Monoclinic Co2Pt2Al from first principles

This crystal was derived from Ni4Al (I4/m) by replacing 50% of the Ni by Pt in an ordered pattern, then replacing Ni by Co.

How was it computed?
PBEsol: plane-wave DFT (our DFT code), gave the structure
LDA+SOC: plane-wave DFT (VASP), at the PBEsol geometry
MACE-MPA-0: machine-learned potential, relaxed for itself
TASK: meta-GGA DFT (VASP), at the PBEsol geometry

Computing times, on virtual CPUs of a shared AMD EPYC server
Method | k-points | One run
PBEsol (our DFT code) | 11×11×8 | 94 s on 1 CPU
LDA+SOC (VASP) | 11×11×8 | not given
TASK (VASP) | 11×11×8 | not given
MACE-MPA-0 | n/a | under 1 s on 1 CPU
One run is the wall time to compute the 5-atom cell from scratch, at fixed geometry with those k-points, plus any analysis of its bands, orbitals and charges, which differs between methods.

TASK is a meta-GGA for band gaps, whose exchange depends strongly on the kinetic energy density, with LDA correlation. The density of states is a broadened average over interpolated bands, and can be 20% or more from the value at the Fermi level itself. The spins were started parallel, and another order may lie lower.

Where are the atoms?
Monoclinic, C2/m (No. 12), with a = 8.096 Å, b = 3.762 Å, c = 5.689 Å, β = 131.7°
Al 2a (0, 0, 0)
Pt 4i (0.409, 0, 0.199)
Co 4i (0.187, 0, 0.574)

What does the calculation predict?
Property | Method and value
Formation energy (eV/atom) | PBEsol gives −0.373, MACE-MPA-0 gives −0.398
Spin moment per atom (μB) | PBEsol gives 0.65, LDA+SOC gives 0.57, TASK gives 0.83
Volume per atom (Å³) | PBEsol gives 12.93, MACE-MPA-0 gives 13.54
Bulk modulus (GPa) | PBEsol gives 221, MACE-MPA-0 gives 206
Density of states at E_F (states/eV per atom) | PBEsol gives 0.93, LDA+SOC gives 1.01, TASK gives 0.63
Shear modulus (GPa) | PBEsol gives 76, MACE-MPA-0 gives 67
Debye temperature from elasticity (K) | PBEsol gives 336, MACE-MPA-0 gives 318

It has no band gap in PBEsol, and the states at the Fermi level are mainly Co d. r2SCAN in our DFT code has no result, as it relaxes the crystal to another structure.

What is known of its stability?
At 0 K, PBEsol finds no imaginary vibration at the zone centre.